Orthorhombic In4PAs3 from first principles

The starting structure is that of InAs (F-43m), with 1/4 of the As replaced by P in one ordered arrangement.

The geometry is from HSE06 (our DFT code, 420 eV cutoff) under symmetry constraints. Single-point runs followed with r2SCAN+D3(BJ)-ATM+SOC (our DFT code). Values from r2SCAN (our DFT code) follow a separate relaxation.

Computing times, on virtual CPUs of a shared AMD EPYC server
Method | k-points | One run
HSE06 (our DFT code) | 6×2×4 | 95 s on 6 CPUs
HSE06 (VASP) | 4×1×3 | not given
r2SCAN (our DFT code) | 6×2×4 | 70 s on 2 CPUs
OFR2 (VASP) | 6×2×4 | not given
r2SCAN+D3(BJ)-ATM+SOC (our DFT code) | 6×2×4 | 2.1 min on 6 CPUs
HISS (our DFT code) | 3×1×2 | 54 s on 2 CPUs
One run is the wall time to compute the 16-atom cell from scratch, at fixed geometry with those k-points, plus any analysis of its bands, orbitals and charges, which differs between methods. Semilocal runs correct the energies, forces and stresses of HSE06 (VASP) for a coarse k-mesh, and a single run's time leaves them out.

The formation energy's elemental references include orthorhombic P.

The crystal is orthorhombic (Pmn21). Its primitive cell in fractional coordinates:
a, b, c = 4.284, 17.14, 6.048 Å; α, β, γ = 90°, 90°, 90°
P 0 0.5599 0.9994
P 0.5 0.4401 0.4994
As 0.5 0.1906 0.5004
As 0 0.0631 0.0007
As 0.5 0.9369 0.5007
As 0 0.8094 0.0004
As 0.5 0.6827 0.4992
As 0 0.3173 0.9992
In 0 0.1899 0.7538
In 0.5 0.0637 0.2532
In 0 0.9363 0.7532
In 0.5 0.8101 0.2538
In 0 0.682 0.7542
In 0.5 0.5585 0.2392
In 0 0.4415 0.7392
In 0.5 0.318 0.2542

Property | HSE06 | r2SCAN | r2SCAN+D3(BJ)-ATM+SOC
Band gap (eV) | 0.53 | 0.25 | 0.18
Formation energy (eV/atom) | −0.350 | −0.384 | n/a
Volume per atom (Å³) | 27.75 | 27.78 | n/a

In HSE06 the gap is direct; the valence edge is mainly As p; the conduction edge is mainly In s and As s. The hybrid HISS in our DFT code disagrees on the band gap, giving 0.90 eV. PBEsol in our DFT code disagrees on the formation energy, giving −0.195 eV/atom.

The measured band gap is 0.611 eV at 0 K (Wei, 2011; on samples of about this composition whose sites are disordered), while HSE06 gives 0.53 eV.

At 0 K, PBEsol in our DFT code finds no imaginary vibration at the zone centre.